Crystal record: BaP4 (P21/c)

This crystal was derived from MgP4 (P21/c) by replacing Mg by Ba.

How was it computed?
VASP relaxed the cell in HSE06, with PBE PAW potentials (P, Ba_sv_GW), a 520 eV cutoff, Gaussian smearing of 0.02 eV, 25% exact exchange screened at 0.2 1/Å, and energies, forces and stresses corrected to twice the k-points along each axis by r2SCAN's change. A copy was also relaxed with r2SCAN (VASP) and the machine-learned potential PET-OMAD-S.

Computing times, on virtual CPUs of a shared Intel Xeon server
Method | k-points | One run
HSE06 (VASP) | 3×3×2 | 8 min on 2 CPUs
r2SCAN (VASP) | 5×5×4 | 4.2 min on 2 CPUs
OFR2 (VASP) | 5×5×4 | 12 min on 1 CPU
SCAN0 (VASP) | 3×3×2 | 7.3 min on 2 CPUs
PET-OMAD-S | n/a | under 1 s on 1 CPU
One run is the wall time to compute the 10-atom cell from scratch, at fixed geometry with those k-points, plus any analysis of its bands, orbitals and charges, which differs between methods. Semilocal runs correct the energies, forces and stresses of HSE06 (VASP) for a coarse k-mesh, and a single run's time leaves them out.

The formation energy's elemental references include orthorhombic P. The HSE06 k-mesh is coarse, which can put its gap about 0.05 eV off.

Where are the atoms?
The crystal is monoclinic (P21/c). Its primitive cell in fractional coordinates:
a, b, c = 6.404, 5.424, 8.003 Å; α, β, γ = 90°, 94.52°, 90°
Ba 0 0.5 0.5
Ba 0 0 0
P 0.3223 0.7299 0.2626
P 0.6777 0.2701 0.7374
P 0.6777 0.2299 0.2374
P 0.3223 0.7701 0.7626
P 0.4132 0.0732 0.6099
P 0.5868 0.9268 0.3901
P 0.5868 0.5732 0.8901
P 0.4132 0.4268 0.1099

What does the calculation predict?
Band gap (eV): HSE06 gives 0.62, r2SCAN gives 0.15
Formation energy (eV/atom): HSE06 gives −0.520, r2SCAN gives −0.554, PET-OMAD-S gives −0.431
Volume per atom (Å³): HSE06 gives 27.71, r2SCAN gives 27.82, PET-OMAD-S gives 26.48
Bulk modulus (GPa): PET-OMAD-S gives 36

In HSE06 the conduction edge is mainly P p and Ba d. SCAN0 typically makes a semiconductor's gap 0.7 eV too wide. The hybrid SCAN0 in the program VASP disagrees on the band gap, giving 1.36 eV.

What is known of its stability?
At 0 K, PBEsol in the program VASP finds it unstable, with imaginary vibration at the zone centre (down to 41i cm⁻¹).